Relaxed structures: CuBiHfS4

In CuBiHfS4, one Hf atom in 4 was replaced by Ti, Zr or Ta. All runs used one cell of 28 atoms, in which the atoms and the lattice relaxed.

CuBiHfS4 (Imma), relaxed in GAM (VASP):
{"group": "Imma", "cell": {"a": 7.591, "b": 7.94, "c": 11.061}, "sites": [["Bi", "4a", 0, 0, 0], ["Cu", "4e", 0, 0.25, 0.6054], ["Hf", "4c", 0.25, 0.25, 0.25], ["S", "8h", 0, 0.0281, 0.2534], ["S", "8i", 0.2418, 0.25, 0.48]]}

CuBiHfS4 (Imma), relaxed in r2SCAN+D3(BJ)-ATM (our DFT code):
{"group": "Imma", "cell": {"a": 7.463, "b": 7.552, "c": 10.859}, "sites": [["Bi", "4a", 0, 0, 0], ["Cu", "4e", 0, 0.25, 0.6226], ["Hf", "4c", 0.25, 0.25, 0.25], ["S", "8h", 0, 0.013, 0.2554], ["S", "8i", 0.2317, 0.25, 0.4829]]}

CuBiHfS4 (Imma), relaxed in HISS (our DFT code):
{"group": "Imma", "cell": {"a": 7.488, "b": 7.652, "c": 10.934}, "sites": [["Bi", "4a", 0, 0, 0], ["Cu", "4e", 0, 0.25, 0.6211], ["Hf", "4c", 0.25, 0.25, 0.25], ["S", "8h", 0, 0.018, 0.2529], ["S", "8i", 0.2378, 0.25, 0.4809]]}

CuBiHfS4 (Imma), relaxed in HSE06 (our DFT code):
{"group": "Imma", "cell": {"a": 7.498, "b": 7.663, "c": 10.955}, "sites": [["Bi", "4a", 0, 0, 0], ["Cu", "4e", 0, 0.25, 0.6216], ["Hf", "4c", 0.25, 0.25, 0.25], ["S", "8h", 0, 0.0172, 0.2535], ["S", "8i", 0.2363, 0.25, 0.4811]]}

Ti substituting for Hf in CuBiHfS4 (Imma), 1 in 4, relaxed in r2SCAN (our DFT code):
{"group": "P2/m", "cell": {"a": 7.449, "b": 7.568, "c": 10.848, "beta": 90.01}, "sites": [["Bi", "4o", 0.2477, 0.2507, 0.2473], ["Cu", "2m", 0.2495, 0, 0.8758], ["Cu", "2n", 0.2451, 0.5, 0.6316], ["Hf", "1c", 0, 0, 0.5], ["Hf", "1e", 0.5, 0.5, 0], ["Hf", "1g", 0.5, 0, 0.5], ["S", "2m", 0.0187, 0, 0.7337], ["S", "2m", 0.4838, 0, 0.7345], ["S", "2n", 0.0194, 0.5, 0.776], ["S", "2n", 0.4819, 0.5, 0.7674], ["S", "4o", 0.244, 0.2678, 0.9943], ["S", "4o", 0.2496, 0.237, 0.5056], ["Ti", "1b", 0, 0.5, 0]]}

Ti substituting for Hf in CuBiHfS4 (Imma), 1 in 4, relaxed in PBEsol (our DFT code):
{"group": "P2/m", "cell": {"a": 7.358, "b": 7.474, "c": 10.757, "beta": 90.07}, "sites": [["Bi", "4o", 0.2518, 0.2493, 0.2475], ["Cu", "2m", 0.2554, 0, 0.629], ["Cu", "2n", 0.2511, 0.5, 0.8781], ["Hf", "1a", 0, 0, 0], ["Hf", "1f", 0, 0.5, 0.5], ["Hf", "1h", 0.5, 0.5, 0.5], ["S", "2m", 0.022, 0, 0.767], ["S", "2m", 0.4776, 0, 0.7759], ["S", "2n", 0.0203, 0.5, 0.7348], ["S", "2n", 0.4777, 0.5, 0.7339], ["S", "4o", 0.2504, 0.2603, 0.5064], ["S", "4o", 0.2568, 0.234, 0.9934], ["Ti", "1d", 0.5, 0, 0]]}

Ti substituting for Hf in CuBiHfS4 (Imma), 1 in 4, relaxed in GAM (VASP):
{"group": "P2/m", "cell": {"a": 7.546, "b": 7.886, "c": 10.999, "beta": 90.13}, "sites": [["Bi", "4o", 0.2474, 0.2502, 0.2465], ["Cu", "2m", 0.2509, 0, 0.8635], ["Cu", "2n", 0.2459, 0.5, 0.6444], ["Hf", "1c", 0, 0, 0.5], ["Hf", "1e", 0.5, 0.5, 0], ["Hf", "1g", 0.5, 0, 0.5], ["S", "2m", 0.0105, 0, 0.7316], ["S", "2m", 0.4928, 0, 0.7323], ["S", "2n", 0.0117, 0.5, 0.7781], ["S", "2n", 0.4909, 0.5, 0.7699], ["S", "4o", 0.2454, 0.2793, 0.9958], ["S", "4o", 0.2497, 0.2237, 0.5037], ["Ti", "1b", 0, 0.5, 0]]}

Ti substituting for Hf in CuBiHfS4 (Imma), 1 in 4, relaxed in r2SCAN+D3(BJ)-ATM (our DFT code):
{"group": "P2/m", "cell": {"a": 7.416, "b": 7.524, "c": 10.811, "beta": 90.0}, "sites": [["Bi", "4o", 0.2478, 0.2506, 0.2473], ["Cu", "2m", 0.2495, 0, 0.8771], ["Cu", "2n", 0.2448, 0.5, 0.6304], ["Hf", "1c", 0, 0, 0.5], ["Hf", "1e", 0.5, 0.5, 0], ["Hf", "1g", 0.5, 0, 0.5], ["S", "2m", 0.0198, 0, 0.7339], ["S", "2m", 0.4827, 0, 0.7348], ["S", "2n", 0.0202, 0.5, 0.7757], ["S", "2n", 0.4809, 0.5, 0.7671], ["S", "4o", 0.2439, 0.2667, 0.9943], ["S", "4o", 0.2496, 0.2383, 0.5056], ["Ti", "1b", 0, 0.5, 0]]}

Ti substituting for Hf in CuBiHfS4 (Imma), 1 in 4, relaxed in HISS (our DFT code):
{"group": "P2/m", "cell": {"a": 7.43, "b": 7.619, "c": 10.885, "beta": 90.09}, "sites": [["Bi", "4o", 0.2473, 0.2508, 0.2471], ["Cu", "2m", 0.249, 0, 0.8751], ["Cu", "2n", 0.2462, 0.5, 0.6312], ["Hf", "1c", 0, 0, 0.5], ["Hf", "1e", 0.5, 0.5, 0], ["Hf", "1g", 0.5, 0, 0.5], ["S", "2m", 0.0138, 0, 0.7319], ["S", "2m", 0.4894, 0, 0.7331], ["S", "2n", 0.0159, 0.5, 0.7799], ["S", "2n", 0.4868, 0.5, 0.7694], ["S", "4o", 0.2421, 0.2726, 0.9968], ["S", "4o", 0.2496, 0.2335, 0.5033], ["Ti", "1b", 0, 0.5, 0]]}

Ti substituting for Hf in CuBiHfS4 (Imma), 1 in 4, relaxed in HSE06 (our DFT code):
{"group": "P2/m", "cell": {"a": 7.442, "b": 7.63, "c": 10.907, "beta": 90.05}, "sites": [["Bi", "4o", 0.2476, 0.2507, 0.2472], ["Cu", "2m", 0.2489, 0, 0.8758], ["Cu", "2n", 0.2456, 0.5, 0.6309], ["Hf", "1c", 0, 0, 0.5], ["Hf", "1e", 0.5, 0.5, 0], ["Hf", "1g", 0.5, 0, 0.5], ["S", "2m", 0.0154, 0, 0.7321], ["S", "2m", 0.4876, 0, 0.7332], ["S", "2n", 0.017, 0.5, 0.7793], ["S", "2n", 0.4851, 0.5, 0.7691], ["S", "4o", 0.2424, 0.2717, 0.9962], ["S", "4o", 0.2497, 0.2343, 0.5038], ["Ti", "1b", 0, 0.5, 0]]}

Zr substituting for Hf in CuBiHfS4 (Imma), 1 in 4, relaxed in r2SCAN (our DFT code):
{"group": "P2/m", "cell": {"a": 7.505, "b": 7.598, "c": 10.9, "beta": 90.06}, "sites": [["Bi", "4o", 0.2499, 0.25, 0.2498], ["Cu", "2m", 0.2515, 0, 0.8714], ["Cu", "2n", 0.2501, 0.5, 0.628], ["Hf", "1c", 0, 0, 0.5], ["Hf", "1e", 0.5, 0.5, 0], ["Hf", "1g", 0.5, 0, 0.5], ["S", "2m", 0.0176, 0, 0.7327], ["S", "2m", 0.4832, 0, 0.7324], ["S", "2n", 0.0176, 0.5, 0.7655], ["S", "2n", 0.4829, 0.5, 0.7671], ["S", "4o", 0.2501, 0.2355, 0.5052], ["S", "4o", 0.2525, 0.2626, 0.9945], ["Zr", "1b", 0, 0.5, 0]]}

Zr substituting for Hf in CuBiHfS4 (Imma), 1 in 4, relaxed in PBEsol (our DFT code):
{"group": "P2/m", "cell": {"a": 7.412, "b": 7.507, "c": 10.808, "beta": 90.08}, "sites": [["Bi", "4o", 0.2497, 0.2501, 0.2497], ["Cu", "2m", 0.2516, 0, 0.8738], ["Cu", "2n", 0.2502, 0.5, 0.6254], ["Hf", "1c", 0, 0, 0.5], ["Hf", "1e", 0.5, 0.5, 0], ["Hf", "1g", 0.5, 0, 0.5], ["S", "2m", 0.0212, 0, 0.733], ["S", "2m", 0.4798, 0, 0.7328], ["S", "2n", 0.0215, 0.5, 0.7655], ["S", "2n", 0.4792, 0.5, 0.7668], ["S", "4o", 0.2501, 0.2379, 0.506], ["S", "4o", 0.2522, 0.2604, 0.9936], ["Zr", "1b", 0, 0.5, 0]]}

Zr substituting for Hf in CuBiHfS4 (Imma), 1 in 4, relaxed in GAM (VASP):
{"group": "P2/m", "cell": {"a": 7.603, "b": 7.929, "c": 11.062, "beta": 90.02}, "sites": [["Bi", "4o", 0.2502, 0.2497, 0.25], ["Cu", "2m", 0.2508, 0, 0.8571], ["Cu", "2n", 0.2502, 0.5, 0.6437], ["Hf", "1c", 0, 0, 0.5], ["Hf", "1e", 0.5, 0.5, 0], ["Hf", "1g", 0.5, 0, 0.5], ["S", "2m", 0.0087, 0, 0.7301], ["S", "2m", 0.4916, 0, 0.7298], ["S", "2n", 0.0082, 0.5, 0.7677], ["S", "2n", 0.4917, 0.5, 0.7698], ["S", "4o", 0.2501, 0.2219, 0.5032], ["S", "4o", 0.2528, 0.2757, 0.9964], ["Zr", "1b", 0, 0.5, 0]]}

Zr substituting for Hf in CuBiHfS4 (Imma), 1 in 4, relaxed in r2SCAN+D3(BJ)-ATM (our DFT code):
{"group": "P2/m", "cell": {"a": 7.472, "b": 7.556, "c": 10.861, "beta": 90.07}, "sites": [["Bi", "4o", 0.2499, 0.25, 0.2498], ["Cu", "2m", 0.2515, 0, 0.8726], ["Cu", "2n", 0.2502, 0.5, 0.6267], ["Hf", "1c", 0, 0, 0.5], ["Hf", "1e", 0.5, 0.5, 0], ["Hf", "1g", 0.5, 0, 0.5], ["S", "2m", 0.0185, 0, 0.733], ["S", "2m", 0.4823, 0, 0.7327], ["S", "2n", 0.0186, 0.5, 0.7652], ["S", "2n", 0.4819, 0.5, 0.7669], ["S", "4o", 0.2501, 0.2367, 0.5052], ["S", "4o", 0.2524, 0.2615, 0.9944], ["Zr", "1b", 0, 0.5, 0]]}

Zr substituting for Hf in CuBiHfS4 (Imma), 1 in 4, relaxed in HISS (our DFT code):
{"group": "P2/m", "cell": {"a": 7.494, "b": 7.652, "c": 10.937, "beta": 90.02}, "sites": [["Bi", "4o", 0.2501, 0.25, 0.2499], ["Cu", "2m", 0.2509, 0, 0.8712], ["Cu", "2n", 0.2501, 0.5, 0.6283], ["Hf", "1c", 0, 0, 0.5], ["Hf", "1e", 0.5, 0.5, 0], ["Hf", "1g", 0.5, 0, 0.5], ["S", "2m", 0.0122, 0, 0.731], ["S", "2m", 0.4882, 0, 0.7308], ["S", "2n", 0.0123, 0.5, 0.768], ["S", "2n", 0.4878, 0.5, 0.7689], ["S", "4o", 0.2501, 0.2318, 0.5028], ["S", "4o", 0.2517, 0.2669, 0.9971], ["Zr", "1b", 0, 0.5, 0]]}

Zr substituting for Hf in CuBiHfS4 (Imma), 1 in 4, relaxed in HSE06 (our DFT code):
{"group": "P2/m", "cell": {"a": 7.503, "b": 7.663, "c": 10.957, "beta": 90.03}, "sites": [["Bi", "4o", 0.25, 0.25, 0.2498], ["Cu", "2m", 0.251, 0, 0.8718], ["Cu", "2n", 0.2499, 0.5, 0.6278], ["Hf", "1c", 0, 0, 0.5], ["Hf", "1e", 0.5, 0.5, 0], ["Hf", "1g", 0.5, 0, 0.5], ["S", "2m", 0.0139, 0, 0.7312], ["S", "2m", 0.4867, 0, 0.731], ["S", "2n", 0.014, 0.5, 0.7679], ["S", "2n", 0.4863, 0.5, 0.7688], ["S", "4o", 0.2501, 0.2326, 0.5034], ["S", "4o", 0.2517, 0.2661, 0.9965], ["Zr", "1b", 0, 0.5, 0]]}

Ta substituting for Hf in CuBiHfS4 (Imma), 1 in 4, spin-polarized, relaxed in r2SCAN (our DFT code):
{"group": "P2/m", "cell": {"a": 7.384, "b": 7.616, "c": 10.861, "beta": 90.23}, "sites": [["Bi", "4o", 0.2487, 0.2507, 0.2491], ["Cu", "2m", 0.2521, 0, 0.6274], ["Cu", "2n", 0.2551, 0.5, 0.8779], ["Hf", "1a", 0, 0, 0], ["Hf", "1f", 0, 0.5, 0.5], ["Hf", "1h", 0.5, 0.5, 0.5], ["S", "2m", 0.0196, 0, 0.7673], ["S", "2m", 0.4804, 0, 0.7746], ["S", "2n", 0.0184, 0.5, 0.7351], ["S", "2n", 0.4824, 0.5, 0.7334], ["S", "4o", 0.25, 0.2621, 0.5055], ["S", "4o", 0.2566, 0.2343, 0.9945], ["Ta", "1d", 0.5, 0, 0]]}

Ta substituting for Hf in CuBiHfS4 (Imma), 1 in 4, spin-polarized, relaxed in PBEsol (our DFT code):
{"group": "P2/m", "cell": {"a": 7.288, "b": 7.532, "c": 10.773, "beta": 90.33}, "sites": [["Bi", "4o", 0.2481, 0.2507, 0.2492], ["Cu", "2m", 0.2527, 0, 0.625], ["Cu", "2n", 0.2558, 0.5, 0.8801], ["Hf", "1a", 0, 0, 0], ["Hf", "1f", 0, 0.5, 0.5], ["Hf", "1h", 0.5, 0.5, 0.5], ["S", "2m", 0.0238, 0, 0.7671], ["S", "2m", 0.4777, 0, 0.7741], ["S", "2n", 0.0228, 0.5, 0.7353], ["S", "2n", 0.479, 0.5, 0.7336], ["S", "4o", 0.2501, 0.2597, 0.5062], ["S", "4o", 0.2568, 0.2364, 0.9937], ["Ta", "1d", 0.5, 0, 0]]}

Ta substituting for Hf in CuBiHfS4 (Imma), 1 in 4, spin-polarized, relaxed in GAM (VASP):
{"group": "P2/m", "cell": {"a": 7.493, "b": 7.898, "c": 11.019, "beta": 90.07}, "sites": [["Bi", "4o", 0.2493, 0.2515, 0.2485], ["Cu", "2m", 0.2505, 0, 0.6381], ["Cu", "2n", 0.2539, 0.5, 0.8675], ["Hf", "1a", 0, 0, 0], ["Hf", "1f", 0, 0.5, 0.5], ["Hf", "1h", 0.5, 0.5, 0.5], ["S", "2m", 0.0104, 0, 0.77], ["S", "2m", 0.4874, 0, 0.7778], ["S", "2n", 0.0095, 0.5, 0.7325], ["S", "2n", 0.4898, 0.5, 0.7308], ["S", "4o", 0.2499, 0.2743, 0.5038], ["S", "4o", 0.2559, 0.2231, 0.9962], ["Ta", "1d", 0.5, 0, 0]]}

Ta substituting for Hf in CuBiHfS4 (Imma), 1 in 4, spin-polarized, relaxed in r2SCAN+D3(BJ)-ATM (our DFT code):
{"group": "P2/m", "cell": {"a": 7.35, "b": 7.577, "c": 10.822, "beta": 90.26}, "sites": [["Bi", "4o", 0.2486, 0.2507, 0.2491], ["Cu", "2m", 0.2523, 0, 0.6262], ["Cu", "2n", 0.2552, 0.5, 0.8791], ["Hf", "1a", 0, 0, 0], ["Hf", "1f", 0, 0.5, 0.5], ["Hf", "1h", 0.5, 0.5, 0.5], ["S", "2m", 0.0206, 0, 0.767], ["S", "2m", 0.4797, 0, 0.7742], ["S", "2n", 0.0195, 0.5, 0.7354], ["S", "2n", 0.4815, 0.5, 0.7337], ["S", "4o", 0.2501, 0.261, 0.5055], ["S", "4o", 0.2565, 0.2353, 0.9945], ["Ta", "1d", 0.5, 0, 0]]}

Ta substituting for Hf in CuBiHfS4 (Imma), 1 in 4, spin-polarized, relaxed in HSE06 (our DFT code):
{"group": "P2/m", "cell": {"a": 7.388, "b": 7.674, "c": 10.921, "beta": 90.13}, "sites": [["Bi", "4o", 0.2492, 0.2511, 0.2482], ["Cu", "2m", 0.2506, 0, 0.6264], ["Cu", "2n", 0.2553, 0.5, 0.8793], ["Hf", "1a", 0, 0, 0], ["Hf", "1f", 0, 0.5, 0.5], ["Hf", "1h", 0.5, 0.5, 0.5], ["S", "2m", 0.0158, 0, 0.7689], ["S", "2m", 0.4826, 0, 0.7768], ["S", "2n", 0.0146, 0.5, 0.7335], ["S", "2n", 0.4852, 0.5, 0.7317], ["S", "4o", 0.2499, 0.2652, 0.5034], ["S", "4o", 0.2565, 0.2315, 0.9962], ["Ta", "1d", 0.5, 0, 0]]}
